Relaxed structures: B2CTe

Sheets with different numbers of (0001) layers were taken from layered B2CTe, stacked as in the bulk. Indices refer to the conventional cell of the ordered crystal (P3m1). Each sheet stands free in vacuum, and its atoms and in-plane lattice relaxed.

B2CTe (P3m1), relaxed in rev-vdW-DF2 (VASP):
{"group": "P3m1", "cell": {"a": 3.071, "c": 6.236}, "sites": [["B", "1b", "1/3", "2/3", 0.2661], ["B", "1c", "2/3", "1/3", 0.9853], ["C", "1b", "1/3", "2/3", 0.0108], ["Te", "1c", "2/3", "1/3", 0.4878]]}

A sheet of B2CTe (P3m1), 1 layer, relaxed in rev-vdW-DF2 (VASP):
4
Lattice="3.0445 0 0 -1.5223 2.6366 0 0 0 16.1215" pbc="T T F"
B 1.522 0.879 6.51
C 0 1.758 6.645
B 0 1.758 8.226
Te 1.522 0.879 9.67

A sheet of B2CTe (P3m1), 2 layers, relaxed in rev-vdW-DF2 (VASP):
8
Lattice="3.045 0 0 -1.5225 2.6371 0 0 0 22.2967" pbc="T T F"
B 1.523 0.879 6.439
C 0 1.758 6.572
B 0 1.758 8.152
Te 1.523 0.879 9.601
B 1.523 0.879 12.747
C 0 1.758 12.894
B 0 1.758 14.477
Te 1.523 0.879 15.922
